Relaxed structures: Y2Rh5P2

In Y2Rh5P2, one P atom in 8 was replaced by Se or Te. All runs used one cell of 36 atoms, in which the atoms and the lattice relaxed.

Se substituting for P in Y2Rh5P2 (P4/mmm), 1 in 8, relaxed in r2SCAN:
{"group": "I4mm", "cell": {"a": 8.215, "c": 17.364}, "sites": [["P", "2a", 0, 0, 0.0731], ["P", "2a", 0, 0, 0.6097], ["P", "2a", 0, 0, 0.9291], ["P", "4b", 0, 0.5, 0.0624], ["P", "4b", 0, 0.5, 0.4241], ["Rh", "2a", 0, 0, 0.2463], ["Rh", "2a", 0, 0, 0.7471], ["Rh", "4b", 0, 0.5, 0.2516], ["Rh", "8d", 0, 0.2478, 0.8697], ["Rh", "8d", 0, 0.2512, 0.3683], ["Rh", "8d", 0, 0.2522, 0.1269], ["Rh", "8d", 0, 0.2635, 0.6307], ["Se", "2a", 0, 0, 0.4402], ["Y", "8c", 0.2477, 0.2477, 0.2495], ["Y", "8c", 0.2481, 0.2481, 0.9994]]}

Se substituting for P in Y2Rh5P2 (P4/mmm), 1 in 8, relaxed in PBEsol:
{"group": "I4mm", "cell": {"a": 8.155, "c": 17.209}, "sites": [["P", "2a", 0, 0, 0.0719], ["P", "2a", 0, 0, 0.6038], ["P", "2a", 0, 0, 0.9302], ["P", "4b", 0, 0.5, 0.0624], ["P", "4b", 0, 0.5, 0.425], ["Rh", "2a", 0, 0, 0.247], ["Rh", "2a", 0, 0, 0.7464], ["Rh", "4b", 0, 0.5, 0.2515], ["Rh", "8d", 0, 0.2477, 0.8692], ["Rh", "8d", 0, 0.2506, 0.3682], ["Rh", "8d", 0, 0.252, 0.1279], ["Rh", "8d", 0, 0.2626, 0.631], ["Se", "2a", 0, 0, 0.441], ["Y", "8c", 0.2477, 0.2477, 0.9996], ["Y", "8c", 0.2481, 0.2481, 0.2496]]}

Se substituting for P in Y2Rh5P2 (P4/mmm), 1 in 8, relaxed in HSE06:
{"group": "I4mm", "cell": {"a": 8.189, "c": 17.266}, "sites": [["P", "2a", 0, 0, 0.0735], ["P", "2a", 0, 0, 0.6091], ["P", "2a", 0, 0, 0.9285], ["P", "4b", 0, 0.5, 0.0632], ["P", "4b", 0, 0.5, 0.4237], ["Rh", "2a", 0, 0, 0.2465], ["Rh", "2a", 0, 0, 0.7468], ["Rh", "4b", 0, 0.5, 0.2516], ["Rh", "8d", 0, 0.2479, 0.8702], ["Rh", "8d", 0, 0.2512, 0.369], ["Rh", "8d", 0, 0.2521, 0.1265], ["Rh", "8d", 0, 0.2625, 0.6301], ["Se", "2a", 0, 0, 0.4392], ["Y", "8c", 0.2476, 0.2476, 0.2495], ["Y", "8c", 0.248, 0.248, 0.9995]]}

Te substituting for P in Y2Rh5P2 (P4/mmm), 1 in 8, relaxed in r2SCAN:
{"group": "I4mm", "cell": {"a": 8.262, "c": 17.419}, "sites": [["P", "2a", 0, 0, 0.0807], ["P", "2a", 0, 0, 0.616], ["P", "2a", 0, 0, 0.9239], ["P", "4b", 0, 0.5, 0.0618], ["P", "4b", 0, 0.5, 0.4248], ["Rh", "2a", 0, 0, 0.2459], ["Rh", "2a", 0, 0, 0.749], ["Rh", "4b", 0, 0.5, 0.2502], ["Rh", "8d", 0, 0.2493, 0.8685], ["Rh", "8d", 0, 0.2547, 0.1278], ["Rh", "8d", 0, 0.2566, 0.3665], ["Rh", "8d", 0, 0.2644, 0.6303], ["Te", "2a", 0, 0, 0.4451], ["Y", "8c", 0.2397, 0.2397, 0.9993], ["Y", "8c", 0.2478, 0.2478, 0.2491]]}

Te substituting for P in Y2Rh5P2 (P4/mmm), 1 in 8, relaxed in PBEsol:
{"group": "I4mm", "cell": {"a": 8.197, "c": 17.272}, "sites": [["P", "2a", 0, 0, 0.0758], ["P", "2a", 0, 0, 0.6133], ["P", "2a", 0, 0, 0.9269], ["P", "4b", 0, 0.5, 0.0616], ["P", "4b", 0, 0.5, 0.425], ["Rh", "2a", 0, 0, 0.2467], ["Rh", "2a", 0, 0, 0.7484], ["Rh", "4b", 0, 0.5, 0.2504], ["Rh", "8d", 0, 0.2485, 0.8681], ["Rh", "8d", 0, 0.2532, 0.1282], ["Rh", "8d", 0, 0.2555, 0.3663], ["Rh", "8d", 0, 0.2646, 0.6309], ["Te", "2a", 0, 0, 0.4469], ["Y", "8c", 0.2403, 0.2403, 0.9993], ["Y", "8c", 0.2478, 0.2478, 0.2492]]}

Te substituting for P in Y2Rh5P2 (P4/mmm), 1 in 8, relaxed in HSE06:
{"group": "I4mm", "cell": {"a": 8.24, "c": 17.311}, "sites": [["P", "2a", 0, 0, 0.0816], ["P", "2a", 0, 0, 0.6153], ["P", "2a", 0, 0, 0.9232], ["P", "4b", 0, 0.5, 0.0627], ["P", "4b", 0, 0.5, 0.4245], ["Rh", "2a", 0, 0, 0.2458], ["Rh", "2a", 0, 0, 0.7485], ["Rh", "4b", 0, 0.5, 0.2503], ["Rh", "8d", 0, 0.2493, 0.869], ["Rh", "8d", 0, 0.2546, 0.1273], ["Rh", "8d", 0, 0.2568, 0.3673], ["Rh", "8d", 0, 0.2632, 0.6296], ["Te", "2a", 0, 0, 0.4443], ["Y", "8c", 0.2394, 0.2394, 0.9993], ["Y", "8c", 0.2477, 0.2477, 0.2491]]}
